Computed properties of Ca2HgO3 (Immm)

Ca2HgO3 was built from Ca2MgO3 (Immm) by replacing Mg by Hg.

Structure relaxed by r2SCAN in our DFT code. Relaxed separately: the hybrid HSE06 (our DFT code), PBEsol (our DFT code) and the machine-learned potential MACE-MPA-0.

Computing times, on virtual CPUs of a shared AMD EPYC server
Method | k-points | One run
r2SCAN (our DFT code) | 8×8×8 | 46 s on 1 CPU
r2SCAN (VASP) | 8×8×8 | not given
PBEsol (our DFT code) | 8×8×8 | 24 s on 1 CPU
TM (VASP) | 8×8×8 | not given
r2SCAN+D3(BJ) (our DFT code) | 8×8×8 | 19 s on 1 CPU
HSE06 (our DFT code) | 8×8×8 | 71 s on 4 CPUs
M08-SO (VASP) | 4×4×4 | not given
MACE-MPA-0 | n/a | under 1 s on 1 CPU
One run is the wall time to compute the 6-atom cell from scratch, at fixed geometry with those k-points, plus any analysis of its bands, orbitals and charges, which differs between methods.

Spin-orbit coupling is left out of the properties listed below, though the crystal holds Hg.

Orthorhombic, Immm (No. 71), with a = 3.435 Å, b = 4.778 Å, c = 10.189 Å
O 2d (0, 1/2, 0), 4j (1/2, 0, 0.1768)
Hg 2a (0, 0, 0)
Ca 4i (0, 0, 0.3354)

Ca has 6 O at 2.36 to 2.40 Å; Hg has 6 O at 2.39 to 2.49 Å.

Band gap (eV): r2SCAN gives 1.01, HSE06 gives 1.79, PBEsol gives 0.67
Formation energy (eV/atom): r2SCAN gives −2.257, HSE06 gives −2.054, PBEsol gives −2.139, MACE-MPA-0 gives −2.181
Volume per atom (Å³): r2SCAN gives 13.94, HSE06 gives 13.90, PBEsol gives 13.71, MACE-MPA-0 gives 14.39
Mean static permittivity: PBEsol gives 22.0
Bulk modulus (GPa): r2SCAN gives 119, PBEsol gives 118
Harmonic-mean electron mass (m_e): r2SCAN gives 0.345, PBEsol gives 0.313
Long-wavelength refractive index: PBEsol gives 2.45
Shear modulus (GPa): r2SCAN gives 31, PBEsol gives 32
Debye temperature from elasticity (K): r2SCAN gives 304, PBEsol gives 307

In r2SCAN the gap is indirect; the valence edge is mainly O p. M08-SO typically makes a semiconductor's gap 1.7 eV too wide. The hybrid M08-SO in the program VASP disagrees on the band gap, giving 4.04 eV.

At 0 K, PBEsol finds no imaginary vibration at the zone centre, though HSE06 finds almost no stiffness against one strain.